Relaxed structures: HfNb2TiC4

In HfNb2TiC4, every Ti atom was replaced by Mo or Ta. Each began in the structure of HfNb2TiC4, and the atoms and the lattice relaxed within its symmetry.

HfNb2TiC4 (P2/m), relaxed in PBEsol (our DFT code):
{"group": "P2/m", "cell": {"a": 5.447, "b": 3.148, "c": 5.462, "beta": 109.41}, "sites": [["C", "2m", 0.2559, 0, 0.7508], ["C", "2n", 0.2568, 0.5, 0.2534], ["Hf", "1a", 0, 0, 0], ["Nb", "1f", 0, 0.5, 0.5], ["Nb", "1g", 0.5, 0, 0.5], ["Ti", "1e", 0.5, 0.5, 0]]}

HfNb2TiC4 (P2/m), relaxed in LDA (GPAW):
{"group": "P2/m", "cell": {"a": 5.41, "b": 3.127, "c": 5.424, "beta": 109.42}, "sites": [["C", "2m", 0.2557, 0, 0.75], ["C", "2n", 0.2572, 0.5, 0.2543], ["Hf", "1a", 0, 0, 0], ["Nb", "1f", 0, 0.5, 0.5], ["Nb", "1g", 0.5, 0, 0.5], ["Ti", "1e", 0.5, 0.5, 0]]}

HfNb2TiC4 (P2/m), relaxed in TM (VASP):
{"group": "P2/m", "cell": {"a": 5.465, "b": 3.158, "c": 5.481, "beta": 109.41}, "sites": [["C", "2m", 0.2557, 0, 0.7509], ["C", "2n", 0.2564, 0.5, 0.2531], ["Hf", "1a", 0, 0, 0], ["Nb", "1f", 0, 0.5, 0.5], ["Nb", "1g", 0.5, 0, 0.5], ["Ti", "1e", 0.5, 0.5, 0]]}

HfNb2TiC4 (P2/m), relaxed in r2SCAN+SOC (our DFT code):
{"group": "P2/m", "cell": {"a": 5.486, "b": 3.17, "c": 5.5, "beta": 109.4}, "sites": [["C", "2m", 0.2554, 0, 0.7505], ["C", "2n", 0.2562, 0.5, 0.2532], ["Hf", "1a", 0, 0, 0], ["Nb", "1f", 0, 0.5, 0.5], ["Nb", "1g", 0.5, 0, 0.5], ["Ti", "1e", 0.5, 0.5, 0]]}

HfNb2TiC4 (P2/m), relaxed in HSE06 (our DFT code):
{"group": "P2/m", "cell": {"a": 5.462, "b": 3.157, "c": 5.475, "beta": 109.49}, "sites": [["C", "2m", 0.256, 0, 0.7502], ["C", "2n", 0.2576, 0.5, 0.2543], ["Hf", "1a", 0, 0, 0], ["Nb", "1f", 0, 0.5, 0.5], ["Nb", "1g", 0.5, 0, 0.5], ["Ti", "1e", 0.5, 0.5, 0]]}

HfNb2TiC4 (P2/m), relaxed in HSEsol (our DFT code):
{"group": "P2/m", "cell": {"a": 5.432, "b": 3.141, "c": 5.445, "beta": 109.48}, "sites": [["C", "2m", 0.2562, 0, 0.7506], ["C", "2n", 0.2575, 0.5, 0.254], ["Hf", "1a", 0, 0, 0], ["Nb", "1f", 0, 0.5, 0.5], ["Nb", "1g", 0.5, 0, 0.5], ["Ti", "1e", 0.5, 0.5, 0]]}

HfNb2TiC4 (P2/m), relaxed in vdW-DF (SIESTA):
{"group": "P2/m", "cell": {"a": 5.547, "b": 3.206, "c": 5.564, "beta": 109.41}, "sites": [["C", "2m", 0.2553, 0, 0.7504], ["C", "2n", 0.2563, 0.5, 0.2533], ["Hf", "1a", 0, 0, 0], ["Nb", "1f", 0, 0.5, 0.5], ["Nb", "1g", 0.5, 0, 0.5], ["Ti", "1e", 0.5, 0.5, 0]]}

HfNb2MoC4 (P2/m), relaxed in PBEsol (our DFT code):
{"group": "P2/m", "cell": {"a": 5.45, "b": 3.152, "c": 5.451, "beta": 109.44}, "sites": [["C", "2m", 0.2547, 0, 0.7502], ["C", "2n", 0.2543, 0.5, 0.2543], ["Hf", "1a", 0, 0, 0], ["Mo", "1e", 0.5, 0.5, 0], ["Nb", "1f", 0, 0.5, 0.5], ["Nb", "1g", 0.5, 0, 0.5]]}

HfNb2MoC4 (P2/m), relaxed in r2SCAN+SOC (our DFT code):
{"group": "P2/m", "cell": {"a": 5.487, "b": 3.174, "c": 5.488, "beta": 109.46}, "sites": [["C", "2m", 0.2539, 0, 0.7497], ["C", "2n", 0.2532, 0.5, 0.2545], ["Hf", "1a", 0, 0, 0], ["Mo", "1e", 0.5, 0.5, 0], ["Nb", "1f", 0, 0.5, 0.5], ["Nb", "1g", 0.5, 0, 0.5]]}

HfNb2TaC4 (P2/m), relaxed in r2SCAN (our DFT code):
{"group": "P2/m", "cell": {"a": 5.525, "b": 3.187, "c": 5.531, "beta": 109.41}, "sites": [["C", "2m", 0.2548, 0, 0.7512], ["C", "2n", 0.2555, 0.5, 0.2523], ["Hf", "1a", 0, 0, 0], ["Nb", "1f", 0, 0.5, 0.5], ["Nb", "1g", 0.5, 0, 0.5], ["Ta", "1e", 0.5, 0.5, 0]]}

HfNb2TaC4 (P2/m), relaxed in PBEsol (our DFT code):
{"group": "P2/m", "cell": {"a": 5.488, "b": 3.167, "c": 5.494, "beta": 109.4}, "sites": [["C", "2m", 0.2543, 0, 0.7503], ["C", "2n", 0.2555, 0.5, 0.253], ["Hf", "1a", 0, 0, 0], ["Nb", "1f", 0, 0.5, 0.5], ["Nb", "1g", 0.5, 0, 0.5], ["Ta", "1e", 0.5, 0.5, 0]]}

HfNb2TaC4 (P2/m), relaxed in LDA (GPAW):
{"group": "P2/m", "cell": {"a": 5.451, "b": 3.145, "c": 5.455, "beta": 109.41}, "sites": [["C", "2m", 0.2542, 0, 0.7496], ["C", "2n", 0.256, 0.5, 0.2539], ["Hf", "1a", 0, 0, 0], ["Nb", "1f", 0, 0.5, 0.5], ["Nb", "1g", 0.5, 0, 0.5], ["Ta", "1e", 0.5, 0.5, 0]]}

HfNb2TaC4 (P2/m), relaxed in TM (VASP):
{"group": "P2/m", "cell": {"a": 5.502, "b": 3.175, "c": 5.508, "beta": 109.41}, "sites": [["C", "2m", 0.2541, 0, 0.7506], ["C", "2n", 0.2551, 0.5, 0.2525], ["Hf", "1a", 0, 0, 0], ["Nb", "1f", 0, 0.5, 0.5], ["Nb", "1g", 0.5, 0, 0.5], ["Ta", "1e", 0.5, 0.5, 0]]}

HfNb2TaC4 (P2/m), relaxed in r2SCAN+SOC (our DFT code):
{"group": "P2/m", "cell": {"a": 5.523, "b": 3.185, "c": 5.53, "beta": 109.41}, "sites": [["C", "2m", 0.2548, 0, 0.7514], ["C", "2n", 0.2554, 0.5, 0.2521], ["Hf", "1a", 0, 0, 0], ["Nb", "1f", 0, 0.5, 0.5], ["Nb", "1g", 0.5, 0, 0.5], ["Ta", "1e", 0.5, 0.5, 0]]}

HfNb2TaC4 (P2/m), relaxed in HSE06 (our DFT code):
{"group": "P2/m", "cell": {"a": 5.499, "b": 3.179, "c": 5.501, "beta": 109.38}, "sites": [["C", "2m", 0.2546, 0, 0.7496], ["C", "2n", 0.256, 0.5, 0.2539], ["Hf", "1a", 0, 0, 0], ["Nb", "1f", 0, 0.5, 0.5], ["Nb", "1g", 0.5, 0, 0.5], ["Ta", "1e", 0.5, 0.5, 0]]}

HfNb2TaC4 (P2/m), relaxed in HSEsol (our DFT code):
{"group": "P2/m", "cell": {"a": 5.471, "b": 3.163, "c": 5.473, "beta": 109.39}, "sites": [["C", "2m", 0.2545, 0, 0.7496], ["C", "2n", 0.2559, 0.5, 0.2539], ["Hf", "1a", 0, 0, 0], ["Nb", "1f", 0, 0.5, 0.5], ["Nb", "1g", 0.5, 0, 0.5], ["Ta", "1e", 0.5, 0.5, 0]]}

HfNb2TaC4 (P2/m), relaxed in vdW-DF (SIESTA):
{"group": "P2/m", "cell": {"a": 5.584, "b": 3.222, "c": 5.591, "beta": 109.39}, "sites": [["C", "2m", 0.2551, 0, 0.7516], ["C", "2n", 0.2555, 0.5, 0.2519], ["Hf", "1a", 0, 0, 0], ["Nb", "1f", 0, 0.5, 0.5], ["Nb", "1g", 0.5, 0, 0.5], ["Ta", "1e", 0.5, 0.5, 0]]}
